Pb2SO (Pmc21)

This crystal was modelled from PbO (Pbcm) by replacing 50% of the O by S in an ordered pattern.

rVV10: plane-wave DFT, gave the structure
HSE06: hybrid DFT, at the rVV10 geometry
r2SCAN: meta-GGA DFT, at the rVV10 geometry

Computing times, on virtual CPUs of a shared Intel Xeon (Granite Rapids) server
Method | k-points | One run
rVV10 | 6×7×8 | 4.6 min on 1 CPU
r2SCAN | 6×7×8 | 4.4 min on 1 CPU
HSE06 | 4×4×4 | 6.1 min on 2 CPUs
One run is the wall time to compute the 8-atom cell from scratch, at fixed geometry with those k-points, plus any analysis of its bands, orbitals and charges, which differs between methods.

An atom moved by 1.2 Å as the cell relaxed, so its bonds may not be those that it was built with. A machine-learned potential finds that this structure, once disturbed, distorts and gains at least 71 meV per atom. Spin-orbit coupling is left out of the properties listed below, though the crystal holds Pb. The formation energy's elemental references include the S8 molecule. In rVV10, the conduction edge lies off the points of symmetry and was only roughly located, which at times puts the electron mass 10% or more off. The geometry comes from the rVV10 functional, which tends to make lattice constants too large, by up to about 3%.

The crystal is orthorhombic (Pmc21). Its primitive cell in extended XYZ format, in Å:
8
Lattice="0 -5.9339 0 0 0 6.1954 -5.4654 0 0" pbc="T T T"
O -1.366 -0.847 5.998
O -1.366 -5.087 2.901
S -4.099 -4.326 5.808
S -4.099 -1.607 2.711
Pb -1.366 -4.636 0.591
Pb -4.099 -1.386 6.188
Pb -1.366 -1.298 3.689
Pb -4.099 -4.548 3.091

Property | Method and value
Band gap (eV) | rVV10 gives 0.78, HSE06 gives 1.33, r2SCAN gives 1.09
Formation energy (eV/atom) | rVV10 gives −0.819
Volume per atom (Å³) | rVV10 gives 25.12
Harmonic-mean electron mass (m_e) | rVV10 gives 0.431, r2SCAN gives 0.404
Harmonic-mean hole mass (m_e) | rVV10 gives 0.47, r2SCAN gives 0.49

In rVV10 the gap is indirect; the valence edge is mainly S p and O p.